Relaxed structures: Ga2AlP2As

Hydrostatic pressure was applied to Ga2AlP2As. The atoms and the lattice relaxed at each pressure.

Ga2AlP2As (I-4m2), relaxed in r2SCAN (VASP):
{"group": "I-4m2", "cell": {"a": 3.913, "c": 16.55}, "sites": [["Al", "2a", 0, 0, 0], ["As", "2c", 0, 0.5, 0.25], ["Ga", "4e", 0, 0, 0.3371], ["P", "4f", 0, 0.5, 0.5812]]}

Ga2AlP2As (I-4m2), relaxed in SCAN (GPAW):
{"group": "I-4m2", "cell": {"a": 3.921, "c": 16.57}, "sites": [["Al", "2a", 0, 0, 0], ["As", "2c", 0, 0.5, 0.25], ["Ga", "4e", 0, 0, 0.337], ["P", "4f", 0, 0.5, 0.5808]]}

Ga2AlP2As (I-4m2), relaxed in WC (SIESTA):
{"group": "I-4m2", "cell": {"a": 3.937, "c": 16.637}, "sites": [["Al", "2a", 0, 0, 0], ["As", "2c", 0, 0.5, 0.25], ["Ga", "4e", 0, 0, 0.3375], ["P", "4f", 0, 0.5, 0.5811]]}

Ga2AlP2As (I-4m2), at 1 GPa, relaxed in r2SCAN (VASP):
{"group": "I-4m2", "cell": {"a": 3.899, "c": 16.485}, "sites": [["Al", "2a", 0, 0, 0], ["As", "2c", 0, 0.5, 0.25], ["Ga", "4e", 0, 0, 0.3372], ["P", "4f", 0, 0.5, 0.5812]]}

Ga2AlP2As (I-4m2), at 1 GPa, relaxed in PBEsol (VASP):
{"group": "I-4m2", "cell": {"a": 3.894, "c": 16.45}, "sites": [["Al", "2a", 0, 0, 0], ["As", "2c", 0, 0.5, 0.25], ["Ga", "4e", 0, 0, 0.3372], ["P", "4f", 0, 0.5, 0.5815]]}

Ga2AlP2As (I-4m2), at 1 GPa, relaxed in SCAN (GPAW):
{"group": "I-4m2", "cell": {"a": 3.907, "c": 16.507}, "sites": [["Al", "2a", 0, 0, 0], ["As", "2c", 0, 0.5, 0.25], ["Ga", "4e", 0, 0, 0.337], ["P", "4f", 0, 0.5, 0.5808]]}

Ga2AlP2As (I-4m2), at 1 GPa, relaxed in WC (SIESTA):
{"group": "I-4m2", "cell": {"a": 3.921, "c": 16.564}, "sites": [["Al", "2a", 0, 0, 0], ["As", "2c", 0, 0.5, 0.25], ["Ga", "4e", 0, 0, 0.3375], ["P", "4f", 0, 0.5, 0.5811]]}

Ga2AlP2As (I-4m2), at 2 GPa, relaxed in r2SCAN (VASP):
{"group": "I-4m2", "cell": {"a": 3.884, "c": 16.423}, "sites": [["Al", "2a", 0, 0, 0], ["As", "2c", 0, 0.5, 0.25], ["Ga", "4e", 0, 0, 0.3372], ["P", "4f", 0, 0.5, 0.5813]]}

Ga2AlP2As (I-4m2), at 2 GPa, relaxed in PBEsol (VASP):
{"group": "I-4m2", "cell": {"a": 3.88, "c": 16.385}, "sites": [["Al", "2a", 0, 0, 0], ["As", "2c", 0, 0.5, 0.25], ["Ga", "4e", 0, 0, 0.3373], ["P", "4f", 0, 0.5, 0.5815]]}

Ga2AlP2As (I-4m2), at 2 GPa, relaxed in SCAN (GPAW):
{"group": "I-4m2", "cell": {"a": 3.893, "c": 16.448}, "sites": [["Al", "2a", 0, 0, 0], ["As", "2c", 0, 0.5, 0.25], ["Ga", "4e", 0, 0, 0.337], ["P", "4f", 0, 0.5, 0.5808]]}

Ga2AlP2As (I-4m2), at 2 GPa, relaxed in WC (SIESTA):
{"group": "I-4m2", "cell": {"a": 3.906, "c": 16.496}, "sites": [["Al", "2a", 0, 0, 0], ["As", "2c", 0, 0.5, 0.25], ["Ga", "4e", 0, 0, 0.3375], ["P", "4f", 0, 0.5, 0.5811]]}

Ga2AlP2As (I-4m2), at 3 GPa, relaxed in r2SCAN (VASP):
{"group": "I-4m2", "cell": {"a": 3.871, "c": 16.364}, "sites": [["Al", "2a", 0, 0, 0], ["As", "2c", 0, 0.5, 0.25], ["Ga", "4e", 0, 0, 0.3372], ["P", "4f", 0, 0.5, 0.5813]]}

Ga2AlP2As (I-4m2), at 3 GPa, relaxed in PBEsol (VASP):
{"group": "I-4m2", "cell": {"a": 3.866, "c": 16.323}, "sites": [["Al", "2a", 0, 0, 0], ["As", "2c", 0, 0.5, 0.25], ["Ga", "4e", 0, 0, 0.3373], ["P", "4f", 0, 0.5, 0.5815]]}

Ga2AlP2As (I-4m2), at 3 GPa, relaxed in SCAN (GPAW):
{"group": "I-4m2", "cell": {"a": 3.88, "c": 16.39}, "sites": [["Al", "2a", 0, 0, 0], ["As", "2c", 0, 0.5, 0.25], ["Ga", "4e", 0, 0, 0.337], ["P", "4f", 0, 0.5, 0.5808]]}

Ga2AlP2As (I-4m2), at 3 GPa, relaxed in WC (SIESTA):
{"group": "I-4m2", "cell": {"a": 3.891, "c": 16.434}, "sites": [["Al", "2a", 0, 0, 0], ["As", "2c", 0, 0.5, 0.25], ["Ga", "4e", 0, 0, 0.3375], ["P", "4f", 0, 0.5, 0.5811]]}

Ga2AlP2As (I-4m2), at 4 GPa, relaxed in r2SCAN (VASP):
{"group": "I-4m2", "cell": {"a": 3.858, "c": 16.308}, "sites": [["Al", "2a", 0, 0, 0], ["As", "2c", 0, 0.5, 0.25], ["Ga", "4e", 0, 0, 0.3372], ["P", "4f", 0, 0.5, 0.5813]]}

Ga2AlP2As (I-4m2), at 4 GPa, relaxed in PBEsol (VASP):
{"group": "I-4m2", "cell": {"a": 3.853, "c": 16.263}, "sites": [["Al", "2a", 0, 0, 0], ["As", "2c", 0, 0.5, 0.25], ["Ga", "4e", 0, 0, 0.3373], ["P", "4f", 0, 0.5, 0.5815]]}

Ga2AlP2As (I-4m2), at 4 GPa, relaxed in SCAN (GPAW):
{"group": "I-4m2", "cell": {"a": 3.867, "c": 16.334}, "sites": [["Al", "2a", 0, 0, 0], ["As", "2c", 0, 0.5, 0.25], ["Ga", "4e", 0, 0, 0.3371], ["P", "4f", 0, 0.5, 0.5808]]}

Ga2AlP2As (I-4m2), at 4 GPa, relaxed in WC (SIESTA):
{"group": "I-4m2", "cell": {"a": 3.877, "c": 16.373}, "sites": [["Al", "2a", 0, 0, 0], ["As", "2c", 0, 0.5, 0.25], ["Ga", "4e", 0, 0, 0.3376], ["P", "4f", 0, 0.5, 0.5811]]}
